Relaxed structures: Y2Cu2Ga

Films of Y2Cu2Ga were cut with (100) or (110) faces. Each has the bulk's composition, and bare surfaces. Indices refer to the conventional cell of the ordered crystal (Cmmm). The in-plane lattice was held at the bulk's, and all atoms relaxed.

Y2Cu2Ga (Cmmm), relaxed in PBEsol (VASP):
{"group": "Cmmm", "cell": {"a": 4.047, "b": 13.373, "c": 3.57}, "sites": [["Cu", "4j", 0, 0.3023, 0.5], ["Ga", "2c", 0, 0.5, 0.5], ["Y", "4i", 0, 0.1253, 0]]}

The (100) surface of Y2Cu2Ga (Cmmm), 8.1 Å film, relaxed in r2SCAN (VASP):
20
Lattice="3.6229 0 0 0 13.5215 0 0 0 19.0705" pbc="T T F"
Cu 1.811 2.465 6.538
Cu 1.811 11.057 6.538
Y 0 4.95 6.573
Y 0 8.571 6.573
Ga 1.811 0 6.82
Ga 1.811 6.761 8.321
Cu 1.811 4.017 8.436
Cu 1.811 9.505 8.436
Y 0 1.735 8.666
Y 0 11.786 8.666
Y 0 5.025 10.405
Y 0 8.496 10.405
Cu 1.811 2.744 10.634
Cu 1.811 10.778 10.634
Ga 1.811 0 10.75
Ga 1.811 6.761 12.251
Y 0 1.811 12.498
Cu 1.811 4.296 12.533
Cu 1.811 9.225 12.533
Y 0 11.711 12.498

The (100) surface of Y2Cu2Ga (Cmmm), 8.1 Å film, relaxed in PBEsol (VASP):
20
Lattice="3.5699 0 0 0 13.3732 0 0 0 19.0705" pbc="T T F"
Cu 1.785 2.451 6.543
Cu 1.785 10.923 6.543
Y 0 4.893 6.592
Y 0 8.48 6.592
Ga 1.785 0 6.793
Ga 1.785 6.687 8.341
Cu 1.785 3.986 8.456
Cu 1.785 9.387 8.456
Y 0 1.714 8.656
Y 0 11.659 8.656
Y 0 4.972 10.415
Y 0 8.401 10.415
Cu 1.785 2.701 10.614
Cu 1.785 10.673 10.614
Ga 1.785 0 10.73
Ga 1.785 6.687 12.278
Y 0 1.793 12.479
Cu 1.785 4.236 12.528
Cu 1.785 9.137 12.528
Y 0 11.58 12.479

The (110) surface of Y2Cu2Ga (Cmmm), 11.6 Å film, relaxed in r2SCAN (VASP):
15
Lattice="3.6229 0 0 0 7.0599 0 0 0 23.6495" pbc="T T F"
Y 0 5.756 6.686
Cu 1.811 3.161 7.092
Ga 1.811 0.702 7.897
Cu 1.811 5.057 8.662
Y 0 2.822 9.329
Y 0 6.604 10.373
Cu 1.811 4.339 11.041
Ga 1.811 1.777 11.825
Cu 1.811 6.275 12.608
Y 0 4.01 13.276
Y 0 0.732 14.321
Cu 1.811 5.557 14.987
Ga 1.811 2.852 15.752
Cu 1.811 0.393 16.558
Y 0 4.857 16.964

The (110) surface of Y2Cu2Ga (Cmmm), 11.6 Å film, relaxed in PBEsol (VASP):
15
Lattice="3.5699 0 0 0 6.986 0 0 0 23.6495" pbc="T T F"
Y 0 5.635 6.706
Cu 1.785 3.105 7.134
Ga 1.785 0.667 7.941
Cu 1.785 5.008 8.688
Y 0 2.784 9.35
Y 0 6.53 10.39
Cu 1.785 4.282 11.049
Ga 1.785 1.758 11.825
Cu 1.785 6.221 12.601
Y 0 3.972 13.26
Y 0 0.733 14.3
Cu 1.785 5.494 14.962
Ga 1.785 2.85 15.708
Cu 1.785 0.412 16.516
Y 0 4.868 16.943
